Computed properties of CaPdSeO6 (P312)

The starting structure is a calculated one from the Alexandria database (agm005093303).

HSE06: hybrid DFT (our DFT code), gave the structure
r2SCAN: meta-GGA DFT (our DFT code), relaxed for itself
MACE-MPA-0: machine-learned potential, relaxed for itself
MS-PBEl: meta-GGA DFT (VASP), at the HSE06 geometry

Computing times, on virtual CPUs of a shared AMD EPYC server
Method | k-points | One run
HSE06 (our DFT code) | 6×6×5 | 82 s on 2 CPUs
HSE06 (VASP) | 3×3×3 | not given
r2SCAN (our DFT code) | 6×6×5 | 37 s on 1 CPU
MS-PBEl (VASP) | 6×6×5 | not given
r2SCAN (our DFT code, second run) | 6×6×5 | 24 s on 1 CPU
HISS (our DFT code) | 3×3×3 | 47 s on 1 CPU
MACE-MPA-0 | n/a | under 1 s on 1 CPU
PBEsol+DMFT (w2dynamics) | 8×8×6 | not given
One run is the wall time to compute the 9-atom cell from scratch, at fixed geometry with those k-points, plus any analysis of its bands, orbitals and charges, which differs between methods. Semilocal runs correct the energies, forces and stresses of HSE06 (VASP) and HISS (our DFT code) for a coarse k-mesh, and a single run's time leaves them out. DMFT's k-points and times are for primitive cells, which can have fewer atoms, and one run covers its bands and all the iterations of its loop.

MS-PBEl is a meta-GGA “made simple”, meant for molecules on metals. MS-PBEl typically makes a semiconductor's gap 0.7 eV too narrow.

Trigonal, P312 (No. 149), with a = 4.968 Å, c = 5.049 Å
O 6l (0.6452, 0.0269, 0.298)
Ca 1a (0, 0, 0)
Se 1f (2/3, 1/3, 1/2)
Pd 1d (1/3, 2/3, 1/2)

Ca has 6 O at 2.37 Å; Pd has 6 O at 1.97 Å; Se has 6 O at 1.79 Å.

Property | Method and value
Band gap (eV) | HSE06 gives 3.56, r2SCAN gives 2.13, MS-PBEl gives 2.36
Formation energy (eV/atom) | HSE06 gives −1.164, r2SCAN gives −1.301, MACE-MPA-0 gives −1.313
Volume per atom (Å³) | HSE06 gives 11.99, r2SCAN gives 12.08, MACE-MPA-0 gives 12.70
Bulk modulus (GPa) | MACE-MPA-0 gives 101
Harmonic-mean electron mass (m_e) | r2SCAN gives 2.978
Shear modulus (GPa) | MACE-MPA-0 gives 50
Debye temperature from elasticity (K) | MACE-MPA-0 gives 464
Highest TO phonon at Γ (cm⁻¹) | MACE-MPA-0 gives 617

In HSE06 the gap is indirect. Dynamical mean-field theory (PBEsol+DMFT in w2dynamics; U = 5.2 eV and J = 0.7 eV on Pd d; a static U of 8 eV on O p and 3 eV on Se p) describes the paramagnet at 600 K. Such results depend on U and J, and a gap is typically 0.6 eV off. The paramagnet is an insulator, whose states are 40% Pd d just below the gap and 49% just above. It has a gap of about 2.9 eV and no large unscreened d moment.

At 0 K, PBEsol in our DFT code finds no imaginary vibration at the zone centre.